Relaxed structures: NaAuC2

Films of NaAuC2 with (110) faces were cut to different thicknesses. Each has the bulk's composition, and bare surfaces. The in-plane lattice was held at the bulk's, and all atoms relaxed.

NaAuC2 (P4/mmm), relaxed in LDA (our DFT code):
{"group": "P4/mmm", "cell": {"a": 3.6, "c": 5.15}, "sites": [["Au", "1d", 0.5, 0.5, 0.5], ["C", "2h", 0.5, 0.5, 0.1202], ["Na", "1a", 0, 0, 0]]}

NaAuC2 (P4/mmm), relaxed in r2SCAN+D3(BJ) (our DFT code):
{"group": "P4/mmm", "cell": {"a": 3.672, "c": 5.193}, "sites": [["Au", "1d", 0.5, 0.5, 0.5], ["C", "2h", 0.5, 0.5, 0.1191], ["Na", "1a", 0, 0, 0]]}

The (110) surface of NaAuC2 (P4/mmm), 5.3 Å film, relaxed in HSE06 (our DFT code):
8
Lattice="5.2091 0 0 0 5.3651 0 0 0 15.6279" pbc="T T F"
C 0.618 0 6.373
Au 2.605 0 6.385
C 4.591 0 6.373
Na 0 2.683 6.629
Na 0 0 8.999
Au 2.605 2.683 9.243
C 0.618 2.683 9.255
C 4.591 2.683 9.255

The (110) surface of NaAuC2 (P4/mmm), 5.3 Å film, relaxed in PBEsol (VASP):
8
Lattice="5.1839 0 0 0 5.2559 0 0 0 15.6279" pbc="T T F"
C 0.625 0 6.428
C 4.559 0 6.428
Au 2.592 0 6.465
Na 0 2.628 6.602
Na 0 0 9.026
C 0.625 2.628 9.2
Au 2.592 2.628 9.163
C 4.559 2.628 9.2

The (110) surface of NaAuC2 (P4/mmm), 5.3 Å film, relaxed in r2SCAN (our DFT code):
8
Lattice="5.2005 0 0 0 5.2704 0 0 0 15.6279" pbc="T T F"
C 0.62 0 6.427
C 4.58 0 6.427
Au 2.6 0 6.462
Na 0 2.635 6.599
Na 0 0 9.029
C 0.62 2.635 9.201
Au 2.6 2.635 9.166
C 4.58 2.635 9.201

The (110) surface of NaAuC2 (P4/mmm), 5.3 Å film, relaxed in LDA (our DFT code):
8
Lattice="5.1504 0 0 0 5.0911 0 0 0 15.6279" pbc="T T F"
C 0.62 0 6.509
C 4.53 0 6.509
Au 2.575 0 6.57
Na 0 2.546 6.594
Na 0 0 9.034
C 0.62 2.546 9.119
Au 2.575 2.546 9.058
C 4.53 2.546 9.119

The (110) surface of NaAuC2 (P4/mmm), 5.3 Å film, relaxed in r2SCAN+D3(BJ) (our DFT code):
8
Lattice="5.1933 0 0 0 5.1932 0 0 0 15.6279" pbc="T T F"
C 0.62 0 6.431
C 4.573 0 6.431
Au 2.597 0 6.469
Na 0 2.597 6.594
Na 0 0 9.034
C 0.62 2.597 9.197
Au 2.597 2.597 9.159
C 4.573 2.597 9.197

The (110) surface of NaAuC2 (P4/mmm), 7.9 Å film, relaxed in HSE06 (our DFT code):
12
Lattice="5.2091 0 0 0 5.3651 0 0 0 18.2559" pbc="T T F"
C 0.618 0 6.393
Au 2.605 0 6.406
C 4.591 0 6.393
Na 0 2.683 6.523
Na 0 0 9.128
C 0.617 2.683 9.128
Au 2.605 2.683 9.128
C 4.592 2.683 9.128
Na 0 2.683 11.732
C 0.618 0 11.863
Au 2.605 0 11.85
C 4.591 0 11.863

The (110) surface of NaAuC2 (P4/mmm), 7.9 Å film, relaxed in PBEsol (VASP):
12
Lattice="5.1839 0 0 0 5.2559 0 0 0 18.2559" pbc="T T F"
C 0.625 0 6.467
Au 2.592 0 6.505
C 4.559 0 6.467
Na 0 2.628 6.546
Na 0 0 9.128
C 0.624 2.628 9.128
Au 2.592 2.628 9.128
C 4.56 2.628 9.128
Na 0 2.628 11.71
C 0.625 0 11.789
Au 2.592 0 11.751
C 4.559 0 11.789

The (110) surface of NaAuC2 (P4/mmm), 7.9 Å film, relaxed in r2SCAN (our DFT code):
12
Lattice="5.2005 0 0 0 5.2704 0 0 0 18.2559" pbc="T T F"
C 0.62 0 6.461
Au 2.6 0 6.496
C 4.58 0 6.461
Na 0 2.635 6.541
Na 0 0 9.128
C 0.619 2.635 9.128
Au 2.6 2.635 9.128
C 4.581 2.635 9.128
Na 0 2.635 11.715
C 0.62 0 11.794
Au 2.6 0 11.759
C 4.58 0 11.794

The (110) surface of NaAuC2 (P4/mmm), 7.9 Å film, relaxed in LDA (our DFT code):
12
Lattice="5.1504 0 0 0 5.0911 0 0 0 18.2559" pbc="T T F"
C 0.62 0 6.571
Au 2.575 0 6.631
C 4.53 0 6.571
Na 0 2.546 6.605
Na 0 0 9.128
C 0.619 2.546 9.128
Au 2.575 2.546 9.128
C 4.531 2.546 9.128
Au 2.575 0 11.625
C 0.62 0 11.685
C 4.53 0 11.685
Na 0 2.546 11.651

The (110) surface of NaAuC2 (P4/mmm), 7.9 Å film, relaxed in r2SCAN+D3(BJ) (our DFT code):
12
Lattice="5.1933 0 0 0 5.1932 0 0 0 18.2559" pbc="T T F"
C 0.62 0 6.479
Au 2.597 0 6.521
C 4.574 0 6.479
Na 0 2.597 6.548
Na 0 0 9.128
C 0.619 2.597 9.128
Au 2.597 2.597 9.128
C 4.575 2.597 9.128
Au 2.597 0 11.735
Na 0 2.597 11.708
C 0.62 0 11.777
C 4.574 0 11.777

The (110) surface of NaAuC2 (P4/mmm), 10.5 Å film, relaxed in HSE06 (our DFT code):
16
Lattice="5.2091 0 0 0 5.3651 0 0 0 20.8838" pbc="T T F"
C 0.618 0 6.352
Au 2.605 0 6.365
C 4.591 0 6.352
Na 0 2.683 6.522
Na 0 0 9.049
C 0.617 2.683 9.134
Au 2.605 2.683 9.135
C 4.592 2.683 9.134
C 0.617 0 11.75
Au 2.605 0 11.749
C 4.592 0 11.75
Na 0 2.683 11.834
Na 0 0 14.362
C 0.618 2.683 14.531
Au 2.605 2.683 14.519
C 4.591 2.683 14.531

The (110) surface of NaAuC2 (P4/mmm), 10.5 Å film, relaxed in PBEsol (VASP):
16
Lattice="5.1839 0 0 0 5.2559 0 0 0 20.8838" pbc="T T F"
C 0.625 0 6.45
C 4.559 0 6.45
Au 2.592 0 6.486
Na 0 2.628 6.563
Na 0 0 9.09
C 0.624 2.628 9.153
Au 2.592 2.628 9.155
C 4.56 2.628 9.153
C 0.624 0 11.731
Au 2.592 0 11.729
C 4.56 0 11.731
Na 0 2.628 11.794
Na 0 0 14.321
C 0.625 2.628 14.434
Au 2.592 2.628 14.397
C 4.559 2.628 14.434

The (110) surface of NaAuC2 (P4/mmm), 10.5 Å film, relaxed in r2SCAN (our DFT code):
16
Lattice="5.2005 0 0 0 5.2704 0 0 0 20.8838" pbc="T T F"
C 0.62 0 6.445
C 4.58 0 6.445
Au 2.6 0 6.48
Na 0 2.635 6.555
Na 0 0 9.09
C 0.619 2.635 9.149
Au 2.6 2.635 9.15
C 4.581 2.635 9.149
C 0.619 0 11.735
Au 2.6 0 11.734
C 4.581 0 11.735
Na 0 2.635 11.794
Na 0 0 14.329
C 0.62 2.635 14.439
Au 2.6 2.635 14.404
C 4.58 2.635 14.439

The (110) surface of NaAuC2 (P4/mmm), 10.5 Å film, relaxed in LDA (our DFT code):
16
Lattice="5.1504 0 0 0 5.0911 0 0 0 20.8838" pbc="T T F"
C 0.621 0 6.603
C 4.53 0 6.603
Au 2.575 0 6.662
Na 0 2.546 6.656
Na 0 0 9.15
C 0.619 2.546 9.182
Au 2.575 2.546 9.183
C 4.531 2.546 9.182
C 0.619 0 11.701
Au 2.575 0 11.701
C 4.531 0 11.701
Na 0 2.546 11.734
Na 0 0 14.228
Au 2.575 2.546 14.221
C 0.621 2.546 14.281
C 4.53 2.546 14.281

The (110) surface of NaAuC2 (P4/mmm), 10.5 Å film, relaxed in r2SCAN+D3(BJ) (our DFT code):
16
Lattice="5.1933 0 0 0 5.1932 0 0 0 20.8838" pbc="T T F"
C 0.62 0 6.48
Au 2.597 0 6.523
C 4.573 0 6.48
Na 0 2.597 6.578
Na 0 0 9.105
C 0.619 2.597 9.162
Au 2.597 2.597 9.166
C 4.575 2.597 9.162
C 0.619 0 11.722
Au 2.597 0 11.718
C 4.575 0 11.722
Na 0 2.597 11.779
Na 0 0 14.306
C 0.62 2.597 14.403
Au 2.597 2.597 14.361
C 4.573 2.597 14.403

The (110) surface of NaAuC2 (P4/mmm), 13.1 Å film, relaxed in HSE06 (our DFT code):
20
Lattice="5.2091 0 0 0 5.3651 0 0 0 23.5117" pbc="T T F"
C 0.618 0 6.329
Au 2.605 0 6.341
C 4.591 0 6.329
Na 0 2.683 6.484
Na 0 0 9.039
C 0.617 2.683 9.093
Au 2.605 2.683 9.093
C 4.592 2.683 9.093
C 0.617 0 11.756
Au 2.605 0 11.756
C 4.592 0 11.756
Na 0 2.683 11.756
C 0.617 2.683 14.419
Au 2.605 2.683 14.418
C 4.592 2.683 14.419
Na 0 0 14.473
Na 0 2.683 17.028
C 0.618 0 17.183
Au 2.605 0 17.171
C 4.591 0 17.183

The (110) surface of NaAuC2 (P4/mmm), 13.1 Å film, relaxed in PBEsol (VASP):
20
Lattice="5.1839 0 0 0 5.2559 0 0 0 23.5117" pbc="T T F"
C 0.625 0 6.453
Au 2.592 0 6.49
C 4.559 0 6.453
Na 0 2.628 6.552
Na 0 0 9.1
C 0.624 2.628 9.139
Au 2.592 2.628 9.139
C 4.56 2.628 9.139
C 0.624 0 11.756
Au 2.592 0 11.756
C 4.56 0 11.756
Na 0 2.628 11.756
Na 0 0 14.412
C 0.624 2.628 14.373
Au 2.592 2.628 14.372
C 4.56 2.628 14.373
Au 2.592 0 17.022
Na 0 2.628 16.96
C 0.625 0 17.059
C 4.559 0 17.059

The (110) surface of NaAuC2 (P4/mmm), 13.1 Å film, relaxed in r2SCAN (our DFT code):
20
Lattice="5.2005 0 0 0 5.2704 0 0 0 23.5117" pbc="T T F"
C 0.62 0 6.447
C 4.58 0 6.447
Au 2.6 0 6.482
Na 0 2.635 6.544
Na 0 0 9.098
C 0.619 2.635 9.135
Au 2.6 2.635 9.135
C 4.581 2.635 9.135
C 0.619 0 11.756
Au 2.6 0 11.756
C 4.581 0 11.756
Na 0 2.635 11.756
Na 0 0 14.413
C 0.619 2.635 14.377
Au 2.6 2.635 14.376
C 4.581 2.635 14.377
Au 2.6 0 17.03
Na 0 2.635 16.968
C 0.62 0 17.065
C 4.58 0 17.065

The (110) surface of NaAuC2 (P4/mmm), 13.1 Å film, relaxed in LDA (our DFT code):
20
Lattice="5.1504 0 0 0 5.0911 0 0 0 23.5117" pbc="T T F"
C 0.62 0 6.647
C 4.53 0 6.647
Au 2.575 0 6.707
Na 0 2.546 6.692
Na 0 0 9.198
C 0.619 2.546 9.216
Au 2.575 2.546 9.215
C 4.531 2.546 9.216
C 0.619 0 11.756
Au 2.575 0 11.756
C 4.531 0 11.756
Na 0 2.546 11.756
Na 0 0 14.314
C 0.619 2.546 14.296
Au 2.575 2.546 14.297
C 4.531 2.546 14.296
Au 2.575 0 16.805
Na 0 2.546 16.82
C 0.62 0 16.865
C 4.53 0 16.865

The (110) surface of NaAuC2 (P4/mmm), 13.1 Å film, relaxed in r2SCAN+D3(BJ) (our DFT code):
20
Lattice="5.1933 0 0 0 5.1932 0 0 0 23.5117" pbc="T T F"
C 0.62 0 6.499
Au 2.597 0 6.541
C 4.574 0 6.499
Na 0 2.597 6.585
Na 0 0 9.132
C 0.619 2.597 9.166
Au 2.597 2.597 9.171
C 4.575 2.597 9.166
C 0.619 0 11.756
Au 2.597 0 11.756
C 4.575 0 11.756
Na 0 2.597 11.756
C 0.619 2.597 14.346
Au 2.597 2.597 14.341
C 4.575 2.597 14.346
Na 0 0 14.38
Na 0 2.597 16.926
C 0.62 0 17.013
Au 2.597 0 16.97
C 4.574 0 17.013
